Relaxed structures: Cd5HgS3Se3

In Cd5HgS3Se3, one Cd atom in 15 (site 1 of 5) was replaced by Al or Mn. All runs used one cell of 36 atoms, in which the atoms and the lattice relaxed.

Cd5HgS3Se3 (P3m1), relaxed in r2SCAN:
{"group": "P3m1", "cell": {"a": 4.256, "c": 20.807}, "sites": [["Cd", "1b", "1/3", "2/3", 0.1576], ["Cd", "1b", "1/3", "2/3", 0.5066], ["Cd", "1b", "1/3", "2/3", 0.8392], ["Cd", "1c", "2/3", "1/3", 0.6659], ["Cd", "1c", "2/3", "1/3", 0.9984], ["Hg", "1c", "2/3", "1/3", 0.3333], ["S", "1b", "1/3", "2/3", 0.6292], ["S", "1b", "1/3", "2/3", 0.9617], ["S", "1c", "2/3", "1/3", 0.1211], ["Se", "1b", "1/3", "2/3", 0.2858], ["Se", "1c", "2/3", "1/3", 0.4615], ["Se", "1c", "2/3", "1/3", 0.7939]]}

Al substituting for Cd (site 1 of 5) in Cd5HgS3Se3 (P3m1), 1 in 15, relaxed in r2SCAN:
{"group": "P31m", "cell": {"a": 7.356, "c": 20.798}, "sites": [["Al", "1a", 0, 0, 0.8419], ["Cd", "1a", 0, 0, 0.1656], ["Cd", "1a", 0, 0, 0.4903], ["Cd", "2b", "1/3", "2/3", 0.1573], ["Cd", "2b", "1/3", "2/3", 0.4948], ["Cd", "2b", "1/3", "2/3", 0.842], ["Cd", "3c", 0, 0.6636, 0.3338], ["Cd", "3c", 0, 0.6743, 0.0018], ["Hg", "3c", 0, 0.6682, 0.6674], ["S", "1a", 0, 0, 0.0422], ["S", "1a", 0, 0, 0.3683], ["S", "2b", "1/3", "2/3", 0.0333], ["S", "2b", "1/3", "2/3", 0.372], ["S", "3c", 0, 0.6999, 0.8765], ["Se", "1a", 0, 0, 0.7259], ["Se", "2b", "1/3", "2/3", 0.7158], ["Se", "3c", 0, 0.6619, 0.2051], ["Se", "3c", 0, 0.6703, 0.5399]]}

Al substituting for Cd (site 1 of 5) in Cd5HgS3Se3 (P3m1), 1 in 15, relaxed in PBEsol:
{"group": "P31m", "cell": {"a": 7.293, "c": 20.618}, "sites": [["Al", "1a", 0, 0, 0.8421], ["Cd", "1a", 0, 0, 0.1651], ["Cd", "1a", 0, 0, 0.4904], ["Cd", "2b", "1/3", "2/3", 0.1573], ["Cd", "2b", "1/3", "2/3", 0.4947], ["Cd", "2b", "1/3", "2/3", 0.8422], ["Cd", "3c", 0, 0.6638, 0.334], ["Cd", "3c", 0, 0.6736, 0.0017], ["Hg", "3c", 0, 0.668, 0.6674], ["S", "1a", 0, 0, 0.0418], ["S", "1a", 0, 0, 0.3685], ["S", "2b", "1/3", "2/3", 0.0335], ["S", "2b", "1/3", "2/3", 0.372], ["S", "3c", 0, 0.6965, 0.8765], ["Se", "1a", 0, 0, 0.7246], ["Se", "2b", "1/3", "2/3", 0.7156], ["Se", "3c", 0, 0.6622, 0.2052], ["Se", "3c", 0, 0.6701, 0.5401]]}

Mn substituting for Cd (site 1 of 5) in Cd5HgS3Se3 (P3m1), 1 in 15, spin-polarized, relaxed in r2SCAN:
{"group": "P31m", "cell": {"a": 7.351, "c": 20.759}, "sites": [["Cd", "1a", 0, 0, 0.1614], ["Cd", "1a", 0, 0, 0.4928], ["Cd", "2b", "1/3", "2/3", 0.1591], ["Cd", "2b", "1/3", "2/3", 0.4948], ["Cd", "2b", "1/3", "2/3", 0.8423], ["Cd", "3c", 0, 0.6655, 0.334], ["Cd", "3c", 0, 0.6686, 0.9998], ["Hg", "3c", 0, 0.6719, 0.6682], ["Mn", "1a", 0, 0, 0.8445], ["S", "1a", 0, 0, 0.0387], ["S", "1a", 0, 0, 0.3702], ["S", "2b", "1/3", "2/3", 0.0363], ["S", "2b", "1/3", "2/3", 0.3718], ["S", "3c", 0, 0.6782, 0.8767], ["Se", "1a", 0, 0, 0.7209], ["Se", "2b", "1/3", "2/3", 0.7143], ["Se", "3c", 0, 0.6653, 0.2057], ["Se", "3c", 0, 0.6682, 0.5398]]}

Mn substituting for Cd (site 1 of 5) in Cd5HgS3Se3 (P3m1), 1 in 15, spin-polarized, relaxed in PBEsol:
{"group": "P31m", "cell": {"a": 7.279, "c": 20.573}, "sites": [["Cd", "1a", 0, 0, 0.1612], ["Cd", "1a", 0, 0, 0.4923], ["Cd", "2b", "1/3", "2/3", 0.1584], ["Cd", "2b", "1/3", "2/3", 0.4949], ["Cd", "2b", "1/3", "2/3", 0.8425], ["Cd", "3c", 0, 0.6652, 0.334], ["Cd", "3c", 0, 0.6691, 0.9992], ["Hg", "3c", 0, 0.6735, 0.6687], ["Mn", "1a", 0, 0, 0.8454], ["S", "1a", 0, 0, 0.0386], ["S", "1a", 0, 0, 0.3699], ["S", "2b", "1/3", "2/3", 0.0356], ["S", "2b", "1/3", "2/3", 0.372], ["S", "3c", 0, 0.6808, 0.8761], ["Se", "1a", 0, 0, 0.7233], ["Se", "2b", "1/3", "2/3", 0.7144], ["Se", "3c", 0, 0.6649, 0.2057], ["Se", "3c", 0, 0.6687, 0.5403]]}
